Relaxed structures: Bi4SeS

In Bi4SeS, every Bi atom was replaced by As, Mo, In or Sb. Each began in the structure of Bi4SeS, and the atoms and the lattice relaxed within its symmetry.

Mo4SeS (P3m1), held on the lattice of Bi4SeS, relaxed in rev-vdW-DF2 (VASP):
{"group": "P3m1", "cell": {"a": 4.171, "c": 24.04}, "sites": [["Mo", "1a", 0, 0, 0.1022], ["Mo", "1a", 0, 0, 0.2132], ["Mo", "1b", "1/3", "2/3", 0.1714], ["Mo", "1b", "1/3", "2/3", 0.2961], ["Mo", "1b", "1/3", "2/3", 0.4041], ["Mo", "1c", "2/3", "1/3", 0.1373], ["Mo", "1c", "2/3", "1/3", 0.454], ["Mo", "1c", "2/3", "1/3", 0.5505], ["S", "1a", 0, 0, 0.48], ["S", "1b", "1/3", "2/3", 0.58], ["Se", "1a", 0, 0, 0.3503], ["Se", "1c", "2/3", "1/3", 0.2608]]}
